LaTa2Ir2 (I4/mmm)

The starting structure is a calculated one from the Open Quantum Materials Database.

The geometry is from r2SCAN (our DFT code, 500 eV cutoff) under symmetry constraints. Values from the hybrid HSE06 (our DFT code) follow a separate relaxation.

Computing times, on virtual CPUs of a shared AMD EPYC server
Method | k-points | One run
r2SCAN (our DFT code) | 9×9×9 | 38 s on 1 CPU
TM (VASP) | 9×9×9 | not given
MS2 (GPAW) | 9×9×9 | not given
HSE06 (our DFT code) | 7×7×7 | 44 s on 4 CPUs
One run is the wall time to compute the 5-atom cell from scratch, at fixed geometry with those k-points, plus any analysis of its bands, orbitals and charges, which differs between methods.

The plasma energy is the unscreened one, from the bands' slopes on the Fermi surface, which was sampled on a fine grid of its own, and not on the k-mesh. It is not the plasmon's energy, which is shifted by transitions between bands. Among metals that have been measured, Drude fits to optical data mostly come within 10% of such values for simple and noble metals. They are up to about 40% lower for transition metals and their compounds, and lower still for strongly correlated ones. The mean over directions is a root mean square. Spin-orbit coupling can matter with Ir and Ta: in tests on metals with 5d elements, it lowered the plasma energy by 5% typically and 17% at most. The resistivity is only the part that phonons cause in a perfect, ordered crystal, by the Boltzmann equation with harmonic phonons and no thermal expansion. In tests, half of 74 compounds measured 1.1 to 2 times r2SCAN's value, or 1.2 to 2.1 times PBEsol's, in part from their defects. A quarter measured more, carbides often several times as much, and a few about a third less than was computed. Spin-orbit coupling is left out, and can matter with Ir or Ta: in tests with Ta, W, Re, Ir and Pt, leaving it out put the resistivity 4 to 36% low. The mean over directions is the inverse of the mean conductivity, and is near a polycrystal's value. HSE06 tends to make a metal's bands too wide and its moments too large, so a GGA is often nearer to measurement.

The crystal is tetragonal (I4/mmm). Its primitive cell in POSCAR format:
LaTa2Ir2
1.0
0 -4.4609 0
-4.4609 0 0
2.2305 -2.2305 -5.3425
La Ta Ir
1 2 2
Direct
0 0 0
0.75 0.75 0.5
0.25 0.25 0.5
0.3718 0.6282 0.2564
0.6282 0.3718 0.7436

Property | r2SCAN | HSE06
Formation energy (eV/atom) | −0.682 | −0.734
Volume per atom (Å³) | 21.26 | 21.11
Resistivity from phonons at 300 K (mean over directions), in μΩ cm | 17.5 | n/a
Drude plasma energy (mean over directions), in eV | 4.50 | n/a

It has no band gap in r2SCAN. It has none in HSE06 either. TM in the program VASP disagrees on the formation energy, giving −0.482 eV/atom. Local-orbital vdW-DF2 in the program SIESTA disagrees on the volume per atom, giving 22.80 Å³.

At 0 K, r2SCAN finds no imaginary vibration in a supercell of 135 atoms.